Relaxed structures: BaMnO3

One point defect at a time was put into BaMnO3: Mn vacancy; Mn-on-Ba antisite. The perfect cell has 30 atoms. Its lattice was held, and the atoms relaxed.

BaMnO3 (P63mc), spin-polarized, relaxed in PBEsol (VASP):
{"group": "P6_3mc", "cell": {"a": 5.641, "c": 4.862}, "sites": [["Ba", "2b", "1/3", "2/3", 0.2514], ["Mn", "2a", 0, 0, 0.4623], ["O", "6c", 0.1495, 0.299, 0.7108]]}

A neutral Mn vacancy in BaMnO3 (P63mc), 30-atom cell, spin-polarized, relaxed in PBEsol (VASP):
{"group": "R3", "cell": {"a": 9.77, "c": 14.586}, "sites": [["Ba", "9b", 0.0002, 0.3364, 0.0744], ["Ba", "9b", 0.0031, 0.6695, 0.572], ["Mn", "3a", 0, 0, 0.009], ["Mn", "3a", 0, 0, 0.3039], ["Mn", "3a", 0, 0, 0.4841], ["Mn", "3a", 0, 0, 0.6565], ["Mn", "3a", 0, 0, 0.8288], ["O", "9b", 0, 0.1492, 0.5731], ["O", "9b", 0.0001, 0.8519, 0.4077], ["O", "9b", 0.0005, 0.1567, 0.2548], ["O", "9b", 0.1482, 0.0001, 0.9052], ["O", "9b", 0.1493, 0.1491, 0.7399], ["O", "9b", 0.1567, 0.1562, 0.0582]]}

A neutral Mn-on-Ba antisite in BaMnO3 (P63mc), 30-atom cell, spin-polarized, relaxed in PBEsol (VASP):
{"group": "R3", "cell": {"a": 9.77, "c": 14.586}, "sites": [["Ba", "3a", 0, 0, 0.5913], ["Ba", "3a", 0, 0, 0.9187], ["Ba", "9b", 0.0123, 0.671, 0.7582], ["Mn", "3a", 0, 0, 0.3312], ["Mn", "9b", 0.0022, 0.3345, 0.1504], ["Mn", "9b", 0.0047, 0.3336, 0.3154], ["O", "9b", 0.0018, 0.4837, 0.2349], ["O", "9b", 0.0038, 0.1765, 0.3971], ["O", "9b", 0.0058, 0.193, 0.0637], ["O", "9b", 0.1457, 0.3342, 0.8982], ["O", "9b", 0.1517, 0.4779, 0.4011], ["O", "9b", 0.1542, 0.3396, 0.2314]]}
